Relaxed structures: RbAlBr6

In RbAlBr6, a fraction x of the Br atoms was replaced by Cl. Every composition used one cell of 8 atoms with 6 of these sites, and the atoms and the lattice relaxed.

RbAlBr6 (P1), relaxed in vdW-DF3-opt1 (Quantum ESPRESSO):
8
Lattice="5.8471 1.6314 1.2503 2.5733 7.2368 0.424 4.2482 0.9795 8.3615" pbc="T T T"
Br 3.201 4.343 1.533
Br 5.391 7.509 2.568
Al 2.793 1.636 4.005
Br 4.976 2.215 4.478
Br 7.327 5.172 4.763
Br 7.737 2.238 7.115
Rb 4.365 1.452 8.205
Br 9.03 6.019 8.154

RbAlBr5Cl (P1), relaxed in PBEsol (our DFT code):
8
Lattice="5.8082 1.6743 1.2719 2.5051 7.5312 0.5037 4.2103 1.0881 8.4474" pbc="T T T"
Br 3.171 4.473 1.604
Br 5.336 7.885 2.709
Al 2.799 1.747 4.042
Cl 4.81 2.352 4.451
Br 7.272 5.292 4.801
Br 7.707 2.407 7.176
Br 8.927 6.324 8.346
Rb 10.119 3.238 9.629

RbAlBr5Cl (P1), relaxed in vdW-DF3-opt1 (Quantum ESPRESSO):
8
Lattice="5.6211 1.616 1.2976 2.4517 7.2895 0.367 4.168 0.8885 8.4101" pbc="T T T"
Br 3.142 4.349 1.574
Br 5.168 7.562 2.53
Al 2.705 1.658 4.009
Cl 4.744 2.195 4.397
Br 7.011 5.182 4.84
Br 7.434 2.227 7.159
Rb 4.257 1.234 8.25
Br 8.918 5.893 8.257

RbAlBr3Cl3 (P1), relaxed in PBEsol (our DFT code):
8
Lattice="5.6772 1.6529 1.3297 2.3734 7.5878 0.6491 4.1997 1.2021 8.2354" pbc="T T T"
Cl 3.205 4.53 1.614
Br 5.107 7.937 2.884
Al 2.681 1.812 4.015
Cl 4.709 2.351 4.458
Br 7.105 5.353 4.768
Cl 7.485 2.599 7.104
Rb 4.277 1.588 8.054
Br 8.901 6.449 8.305

RbAlBrCl5 (P1), relaxed in PBEsol (our DFT code) (doubtful: two programs disagree under PBEsol):
8
Lattice="5.651 1.6778 1.2017 2.4568 7.4406 0.5169 4.0802 1.1418 7.9876" pbc="T T T"
Br 3.083 4.413 1.534
Cl 5.173 7.909 2.633
Al 2.676 1.747 3.83
Cl 4.691 2.316 4.287
Cl 7.121 5.19 4.556
Cl 7.48 2.507 6.772
Rb 4.289 1.637 7.778
Cl 8.607 6.298 7.952

RbAlBrCl5 (P1), relaxed in vdW-DF3-opt1 (Quantum ESPRESSO):
8
Lattice="5.5451 1.517 1.1541 2.3718 6.9518 0.3613 4.0057 0.8877 7.8644" pbc="T T T"
Br 2.964 4.135 1.398
Cl 5.045 7.207 2.406
Al 2.622 1.526 3.767
Cl 4.645 2.101 4.199
Cl 6.925 4.798 4.456
Cl 7.362 2.078 6.659
Cl 8.423 5.708 7.643
Rb 4.22 1.435 7.683

RbAlCl6 (P1), relaxed in PBEsol (our DFT code):
8
Lattice="5.6377 1.5829 1.2151 2.3559 7.307 0.5745 4.078 1.1284 7.9505" pbc="T T T"
Cl 3.117 4.327 1.489
Cl 5.07 7.731 2.708
Al 2.639 1.742 3.821
Cl 4.655 2.296 4.306
Cl 7.114 5.085 4.513
Cl 7.415 2.414 6.777
Rb 4.224 1.55 7.808
Cl 8.54 6.114 7.976

RbAlCl6 (P1), relaxed in vdW-DF3-opt1 (Quantum ESPRESSO):
8
Lattice="5.5139 1.4434 1.2086 2.2988 6.8277 0.3769 4.0473 0.8259 7.9019" pbc="T T T"
Cl 3.046 4.055 1.401
Cl 4.967 7.063 2.438
Al 2.594 1.523 3.777
Cl 4.625 2.059 4.24
Cl 6.937 4.747 4.506
Cl 7.276 1.998 6.712
Rb 4.176 1.218 7.738
Cl 8.449 5.459 7.784
